Trigonal InGaSeTe from first principles

The starting structure is that of InSe (R3m), with half of the Se replaced by Te and half of the In replaced by Ga in one ordered arrangement.

We optimised the atoms and lattice with plane-wave PBE+D3(BJ) in VASP, keeping the symmetry. For comparison we relaxed it with LDA (GPAW).

Computing times, on virtual CPUs of a shared server
Method | k-points | One run
PBE+D3(BJ) (VASP) | 10×10×10 | not given
LDA (GPAW) | 10×10×10 | 5 min on 2 CPUs
HSE06@PBE (GPAW) | 6×6×6 | 21 min on 2 CPUs
One run is the wall time to compute the 4-atom cell from scratch, at fixed geometry with those k-points, plus any analysis of its bands, orbitals and charges, which differs between methods.

The crystal is trigonal (R3m). Its primitive cell in JSON:
{"lattice_angstrom": [[2.0236, 1.1683, 8.277], [-2.0236, 1.1683, 8.277], [0.0, -2.3366, 8.277]], "species": ["Ga", "Se", "In", "Te"], "fractional": [[0.8863, 0.8863, 0.8863], [0.1768, 0.1768, 0.1768], [0.9918, 0.9918, 0.9918], [0.3874, 0.3874, 0.3874]]}

Property | PBE+D3(BJ) | LDA
Formation energy (eV/atom) | −0.336 | −0.345
Volume per atom (Å³) | 29.35 | 27.83